Relaxed structures: Sn3Ge5

Biaxial strain was applied to Sn3Ge5 in the (001) plane. Positive strain is tensile. Indices refer to the conventional cell of the ordered crystal (Cm). On the hexagonal axes of the simpler crystal in which Ge and Sn aren't told apart, (001) is of the type {10-11}. The atoms and the rest of the lattice relaxed, so that the only stress is the imposed one.

Sn3Ge5 (Cm), relaxed in optB88-vdW (VASP):
{"group": "Cm", "cell": {"a": 16.062, "b": 4.315, "c": 7.466, "beta": 117.57}, "sites": [["Ge", "2a", 0.0247, 0.5, 0.8612], ["Ge", "2a", 0.2839, 0, 0.9507], ["Ge", "2a", 0.2921, 0.5, 0.4587], ["Ge", "2a", 0.4614, 0, 0.1174], ["Ge", "2a", 0.4698, 0.5, 0.6468], ["Sn", "2a", 0.0255, 0, 0.3555], ["Sn", "2a", 0.2177, 0.5, 0.0547], ["Sn", "2a", 0.2249, 0, 0.5551]]}

Sn3Ge5 (Cm), relaxed in HSE06 (our DFT code):
{"group": "Cm", "cell": {"a": 15.801, "b": 4.244, "c": 7.347, "beta": 117.61}, "sites": [["Ge", "2a", 0.0247, 0.5, 0.8609], ["Ge", "2a", 0.2846, 0, 0.9514], ["Ge", "2a", 0.2918, 0.5, 0.4585], ["Ge", "2a", 0.4615, 0, 0.1169], ["Ge", "2a", 0.469, 0.5, 0.6463], ["Sn", "2a", 0.0253, 0, 0.3556], ["Sn", "2a", 0.218, 0.5, 0.0544], ["Sn", "2a", 0.2252, 0, 0.556]]}

Sn3Ge5 (Cm), +1% biaxial strain in the (001) plane, relaxed in r2SCAN (our DFT code):
{"group": "Cm", "cell": {"a": 15.796, "b": 4.284, "c": 7.33, "beta": 116.91}, "sites": [["Ge", "2a", 0.0243, 0.5, 0.1876], ["Ge", "2a", 0.2847, 0, 0.6171], ["Ge", "2a", 0.2922, 0.5, 0.1246], ["Ge", "2a", 0.4612, 0, 0.8053], ["Ge", "2a", 0.4689, 0.5, 0.2909], ["Sn", "2a", 0.0254, 0, 0.695], ["Sn", "2a", 0.2178, 0.5, 0.3829], ["Sn", "2a", 0.2254, 0, 0.8966]]}

Sn3Ge5 (Cm), +1% biaxial strain in the (001) plane, relaxed in PBEsol (our DFT code):
{"group": "Cm", "cell": {"a": 15.738, "b": 4.278, "c": 7.311, "beta": 116.91}, "sites": [["Ge", "2a", 0.0241, 0.5, 0.1874], ["Ge", "2a", 0.2842, 0, 0.6162], ["Ge", "2a", 0.2926, 0.5, 0.1251], ["Ge", "2a", 0.4611, 0, 0.8051], ["Ge", "2a", 0.4697, 0.5, 0.2915], ["Sn", "2a", 0.0253, 0, 0.6951], ["Sn", "2a", 0.2174, 0.5, 0.3822], ["Sn", "2a", 0.2254, 0, 0.8973]]}

Sn3Ge5 (Cm), +1% biaxial strain in the (001) plane, relaxed in HSE06 (our DFT code):
{"group": "Cm", "cell": {"a": 15.79, "b": 4.286, "c": 7.334, "beta": 116.93}, "sites": [["Ge", "2a", 0.0246, 0.5, 0.1882], ["Ge", "2a", 0.2847, 0, 0.617], ["Ge", "2a", 0.2917, 0.5, 0.124], ["Ge", "2a", 0.4616, 0, 0.8055], ["Ge", "2a", 0.4688, 0.5, 0.2911], ["Sn", "2a", 0.0254, 0, 0.6949], ["Sn", "2a", 0.218, 0.5, 0.3833], ["Sn", "2a", 0.2252, 0, 0.8961]]}

Sn3Ge5 (Cm), +2% biaxial strain in the (001) plane, relaxed in r2SCAN (our DFT code):
{"group": "Cm", "cell": {"a": 15.761, "b": 4.327, "c": 7.318, "beta": 116.07}, "sites": [["Ge", "2a", 0.0242, 0.5, 0.1873], ["Ge", "2a", 0.2849, 0, 0.6163], ["Ge", "2a", 0.2921, 0.5, 0.1235], ["Ge", "2a", 0.4613, 0, 0.8048], ["Ge", "2a", 0.4687, 0.5, 0.2904], ["Sn", "2a", 0.0255, 0, 0.6949], ["Sn", "2a", 0.2178, 0.5, 0.3847], ["Sn", "2a", 0.2254, 0, 0.8983]]}

Sn3Ge5 (Cm), +2% biaxial strain in the (001) plane, relaxed in PBEsol (our DFT code):
{"group": "Cm", "cell": {"a": 15.692, "b": 4.321, "c": 7.292, "beta": 116.01}, "sites": [["Ge", "2a", 0.0241, 0.5, 0.1873], ["Ge", "2a", 0.2844, 0, 0.6153], ["Ge", "2a", 0.2925, 0.5, 0.1238], ["Ge", "2a", 0.4612, 0, 0.8046], ["Ge", "2a", 0.4695, 0.5, 0.2907], ["Sn", "2a", 0.0255, 0, 0.695], ["Sn", "2a", 0.2174, 0.5, 0.3842], ["Sn", "2a", 0.2254, 0, 0.8991]]}

Sn3Ge5 (Cm), +2% biaxial strain in the (001) plane, relaxed in HSE06 (our DFT code):
{"group": "Cm", "cell": {"a": 15.76, "b": 4.329, "c": 7.322, "beta": 116.1}, "sites": [["Ge", "2a", 0.0245, 0.5, 0.1879], ["Ge", "2a", 0.2849, 0, 0.6163], ["Ge", "2a", 0.2916, 0.5, 0.1228], ["Ge", "2a", 0.4617, 0, 0.805], ["Ge", "2a", 0.4685, 0.5, 0.2905], ["Sn", "2a", 0.0255, 0, 0.6947], ["Sn", "2a", 0.218, 0.5, 0.385], ["Sn", "2a", 0.2252, 0, 0.8977]]}

Sn3Ge5 (Cm), +3% biaxial strain in the (001) plane, relaxed in r2SCAN (our DFT code):
{"group": "Cm", "cell": {"a": 15.727, "b": 4.369, "c": 7.305, "beta": 115.22}, "sites": [["Ge", "2a", 0.0241, 0.5, 0.1871], ["Ge", "2a", 0.2851, 0, 0.6156], ["Ge", "2a", 0.292, 0.5, 0.1223], ["Ge", "2a", 0.4614, 0, 0.8043], ["Ge", "2a", 0.4685, 0.5, 0.2898], ["Sn", "2a", 0.0256, 0, 0.6947], ["Sn", "2a", 0.2179, 0.5, 0.3864], ["Sn", "2a", 0.2254, 0, 0.8999]]}

Sn3Ge5 (Cm), +3% biaxial strain in the (001) plane, relaxed in PBEsol (our DFT code):
{"group": "Cm", "cell": {"a": 15.65, "b": 4.363, "c": 7.275, "beta": 115.12}, "sites": [["Ge", "2a", 0.024, 0.5, 0.1872], ["Ge", "2a", 0.2847, 0, 0.6146], ["Ge", "2a", 0.2924, 0.5, 0.1226], ["Ge", "2a", 0.4613, 0, 0.8041], ["Ge", "2a", 0.4692, 0.5, 0.2899], ["Sn", "2a", 0.0256, 0, 0.6947], ["Sn", "2a", 0.2174, 0.5, 0.3861], ["Sn", "2a", 0.2254, 0, 0.9008]]}

Sn3Ge5 (Cm), +3% biaxial strain in the (001) plane, relaxed in optB88-vdW (VASP):
{"group": "Cm", "cell": {"a": 15.96, "b": 4.445, "c": 7.411, "beta": 115.1}, "sites": [["Ge", "2a", 0.0245, 0.5, 0.1878], ["Ge", "2a", 0.2846, 0, 0.6148], ["Ge", "2a", 0.2918, 0.5, 0.1218], ["Ge", "2a", 0.4616, 0, 0.8037], ["Ge", "2a", 0.469, 0.5, 0.2903], ["Sn", "2a", 0.0259, 0, 0.695], ["Sn", "2a", 0.2177, 0.5, 0.3865], ["Sn", "2a", 0.2249, 0, 0.9001]]}

Sn3Ge5 (Cm), +3% biaxial strain in the (001) plane, relaxed in HSE06 (our DFT code):
{"group": "Cm", "cell": {"a": 15.731, "b": 4.371, "c": 7.312, "beta": 115.27}, "sites": [["Ge", "2a", 0.0245, 0.5, 0.1877], ["Ge", "2a", 0.2851, 0, 0.6156], ["Ge", "2a", 0.2915, 0.5, 0.1217], ["Ge", "2a", 0.4617, 0, 0.8045], ["Ge", "2a", 0.4683, 0.5, 0.2899], ["Sn", "2a", 0.0256, 0, 0.6946], ["Sn", "2a", 0.2181, 0.5, 0.3867], ["Sn", "2a", 0.2252, 0, 0.8992]]}

Sn3Ge5 (Cm), +3% biaxial strain in the (001) plane, other dimensions held, relaxed in r2SCAN (our DFT code):
{"group": "Cm", "cell": {"a": 15.986, "b": 4.369, "c": 7.392, "beta": 116.26}, "sites": [["Ge", "2a", 0.0242, 0.5, 0.1876], ["Ge", "2a", 0.2853, 0, 0.617], ["Ge", "2a", 0.2918, 0.5, 0.1231], ["Ge", "2a", 0.4615, 0, 0.8049], ["Ge", "2a", 0.4681, 0.5, 0.2901], ["Sn", "2a", 0.0255, 0, 0.6952], ["Sn", "2a", 0.2182, 0.5, 0.3848], ["Sn", "2a", 0.2254, 0, 0.8974]]}

Sn3Ge5 (Cm), +3% biaxial strain in the (001) plane, other dimensions held, relaxed in PBEsol (our DFT code):
{"group": "Cm", "cell": {"a": 15.937, "b": 4.363, "c": 7.378, "beta": 116.3}, "sites": [["Ge", "2a", 0.0241, 0.5, 0.1879], ["Ge", "2a", 0.285, 0, 0.6163], ["Ge", "2a", 0.292, 0.5, 0.1234], ["Ge", "2a", 0.4615, 0, 0.805], ["Ge", "2a", 0.4688, 0.5, 0.2903], ["Sn", "2a", 0.0254, 0, 0.6951], ["Sn", "2a", 0.2179, 0.5, 0.3843], ["Sn", "2a", 0.2254, 0, 0.8978]]}

Sn3Ge5 (Cm), +3% biaxial strain in the (001) plane, other dimensions held, relaxed in HSE06 (our DFT code):
{"group": "Cm", "cell": {"a": 15.979, "b": 4.371, "c": 7.395, "beta": 116.27}, "sites": [["Ge", "2a", 0.0245, 0.5, 0.1882], ["Ge", "2a", 0.2852, 0, 0.6169], ["Ge", "2a", 0.2913, 0.5, 0.1225], ["Ge", "2a", 0.4618, 0, 0.805], ["Ge", "2a", 0.468, 0.5, 0.2902], ["Sn", "2a", 0.0255, 0, 0.6951], ["Sn", "2a", 0.2184, 0.5, 0.3851], ["Sn", "2a", 0.2252, 0, 0.8969]]}
